Relaxed structures: Co2Si

In Co2Si, a fraction x of the Si atoms was replaced by Ge. Every composition used one cell of 12 atoms with 4 of these sites, and the atoms and the lattice relaxed.

Co2Si (Fm-3m), spin-polarized, relaxed in optB86b-vdW (VASP):
{"group": "Fm-3m", "cell": {"a": 5.241}, "sites": [["Co", "8c", 0.25, 0.25, 0.25], ["Si", "4a", 0, 0, 0]]}

Co2Si (Fm-3m), spin-polarized, relaxed in r2SCAN (our DFT code):
{"group": "Fm-3m", "cell": {"a": 5.22}, "sites": [["Co", "8c", 0.25, 0.25, 0.25], ["Si", "4a", 0, 0, 0]]}

Co2Si (Fm-3m), spin-polarized, relaxed in HISS (our DFT code) (doubtful):
{"group": "Fm-3m", "cell": {"a": 5.187}, "sites": [["Co", "8c", 0.25, 0.25, 0.25], ["Si", "4a", 0, 0, 0]]}

Co8Si3Ge (Pm-3m), spin-polarized, relaxed in PBEsol (our DFT code):
{"group": "Pm-3m", "cell": {"a": 5.245}, "sites": [["Co", "8g", 0.2544, 0.2544, 0.2544], ["Ge", "1a", 0, 0, 0], ["Si", "3c", 0, 0.5, 0.5]]}

Co8Si3Ge (Pm-3m), spin-polarized, relaxed in r2SCAN (our DFT code) (doubtful):
{"group": "Pm-3m", "cell": {"a": 5.27}, "sites": [["Co", "8g", 0.255, 0.255, 0.255], ["Ge", "1a", 0, 0, 0], ["Si", "3c", 0, 0.5, 0.5]]}

Co4SiGe (P4/mmm), spin-polarized, relaxed in optB86b-vdW (VASP):
{"group": "P4/mmm", "cell": {"a": 3.751, "c": 5.358}, "sites": [["Co", "4i", 0, 0.5, 0.239], ["Ge", "1d", 0.5, 0.5, 0.5], ["Si", "1a", 0, 0, 0]]}

Co4SiGe (P4/mmm), spin-polarized, relaxed in r2SCAN-L (VASP):
{"group": "P4/mmm", "cell": {"a": 3.749, "c": 5.364}, "sites": [["Co", "4i", 0, 0.5, 0.2393], ["Ge", "1d", 0.5, 0.5, 0.5], ["Si", "1a", 0, 0, 0]]}

Co4SiGe (P4/mmm), spin-polarized, relaxed in HSE06 (our DFT code) (doubtful):
{"group": "P4/mmm", "cell": {"a": 3.931, "c": 5.22}, "sites": [["Co", "4i", 0, 0.5, 0.2427], ["Ge", "1d", 0.5, 0.5, 0.5], ["Si", "1a", 0, 0, 0]]}

Co4SiGe (P4/mmm), spin-polarized, relaxed in HISS (our DFT code) (doubtful):
{"group": "P4/mmm", "cell": {"a": 4.158, "c": 5.247}, "sites": [["Co", "4i", 0, 0.5, 0.2476], ["Ge", "1d", 0.5, 0.5, 0.5], ["Si", "1a", 0, 0, 0]]}

Co8SiGe3 (Pm-3m), spin-polarized, relaxed in PBEsol (our DFT code):
{"group": "Pm-3m", "cell": {"a": 5.315}, "sites": [["Co", "8g", 0.2447, 0.2447, 0.2447], ["Ge", "3c", 0, 0.5, 0.5], ["Si", "1a", 0, 0, 0]]}

Co8SiGe3 (Pm-3m), spin-polarized, relaxed in r2SCAN (our DFT code) (doubtful):
{"group": "Pm-3m", "cell": {"a": 5.355}, "sites": [["Co", "8g", 0.243, 0.243, 0.243], ["Ge", "3c", 0, 0.5, 0.5], ["Si", "1a", 0, 0, 0]]}

Co2Ge (Fm-3m), spin-polarized, relaxed in PBEsol (our DFT code):
{"group": "Fm-3m", "cell": {"a": 5.349}, "sites": [["Co", "8c", 0.25, 0.25, 0.25], ["Ge", "4a", 0, 0, 0]]}

Co2Ge (Fm-3m), spin-polarized, relaxed in r2SCAN (our DFT code) (doubtful):
{"group": "Fm-3m", "cell": {"a": 5.381}, "sites": [["Co", "8c", 0.25, 0.25, 0.25], ["Ge", "4a", 0, 0, 0]]}

Co2Ge (Fm-3m), spin-polarized, relaxed in HSE06 (our DFT code) (doubtful):
{"group": "Fm-3m", "cell": {"a": 5.376}, "sites": [["Co", "8c", 0.25, 0.25, 0.25], ["Ge", "4a", 0, 0, 0]]}
